Crystal record: Mn3Ni2Si (Fd-3m)

The starting structure is Materials Project mp-669554.

Method
VASP relaxed the atoms and the lattice in PBE, with PBE PAW potentials (Si, Mn_pv, Ni_pv), a 520 eV cutoff, Gaussian smearing of 0.1 eV and 5×5×5 k-points along the computed cell's own vectors. The spins are collinear and spin–orbit coupling is left out, so no moment has an orbital part. An atom's moment is the part within a sphere round it, so the atoms' moments needn't add up to the cell's. In a test, such moments on V to Ni lay typically 0.2 to 0.4 μB from measured ordered moments.

Computing times, on virtual CPUs of a shared server
Method | k-points | Work | Runs | Total CPU time
PBE (VASP) | 5×5×5 | 1 cell of 24 atoms, relaxed | 5 | 2.8 h
A total includes any relaxation, mostly from another method's geometry, and further runs for band edges, spin states, other properties or references, whose cells and meshes can differ.

The PBE formation energy is against the pure elements, each relaxed by the same method, and has no fitted corrections. In a test on known compounds, such values lay typically 0.05 eV per atom from measured enthalpies, and over 0.18 in one case of ten. It doesn't show whether the crystal is stable against other compounds.

Structure
The crystal is cubic (Fd-3m). Its 24-atom cell in JSON:
{"lattice_angstrom": [[0.0, 5.3354, 5.3354], [5.3354, 0.0, 5.3354], [5.3354, 5.3354, 0.0]], "species": ["Si", "Si", "Si", "Si", "Mn", "Mn", "Mn", "Mn", "Mn", "Mn", "Mn", "Mn", "Mn", "Mn", "Mn", "Mn", "Ni", "Ni", "Ni", "Ni", "Ni", "Ni", "Ni", "Ni"], "fractional": [[0.125, 0.125, 0.125], [0.125, 0.125, 0.625], [0.125, 0.625, 0.125], [0.625, 0.125, 0.125], [0.9405, 0.5595, 0.5595], [0.6905, 0.3095, 0.3095], [0.6905, 0.6905, 0.3095], [0.6905, 0.3095, 0.6905], [0.5595, 0.9405, 0.5595], [0.5595, 0.9405, 0.9405], [0.3095, 0.6905, 0.3095], [0.3095, 0.6905, 0.6905], [0.9405, 0.9405, 0.5595], [0.9405, 0.5595, 0.9405], [0.5595, 0.5595, 0.9405], [0.3095, 0.3095, 0.6905], [0.3361, 0.9916, 0.3361], [0.3361, 0.3361, 0.9916], [0.9139, 0.2584, 0.9139], [0.9139, 0.9139, 0.2584], [0.9916, 0.3361, 0.3361], [0.9139, 0.9139, 0.9139], [0.2584, 0.9139, 0.9139], [0.3361, 0.3361, 0.3361]]}

Spin moments in μB, in the same order of atoms:
PBE: −0.09 −0.09 −0.09 −0.09 3.44 3.44 3.44 3.44 3.44 3.44 3.44 3.44 3.44 3.44 3.44 3.44 0.38 0.38 0.38 0.38 0.38 0.38 0.38 0.38

Results
Net spin moment of the 24-atom cell: PBE gives 44.43 μB
Formation energy: PBE gives −0.180 eV/atom
Volume: PBE gives 12.66 Å³ per atom

In PBE the state given has parallel spins, and no gap or one of under 0.1 eV. Its spins started with sizes of 4 μB on Mn and 1.5 μB on Ni. The crystal was relaxed from a start with parallel spins. No other order was tried, so the true one is left open. The relaxation kept the symmetry of the atoms and their starting spins. Any distortions of under 0.02 Å were then averaged out.

Experiment
The measured lattice constant a is 10.756 Å (Kolenda et al., 1990), while PBE gives 10.671 Å. The measured ordered moment of Mn is 0.57 μB at 78 K (Kolenda et al., 1990; it includes the orbital moment).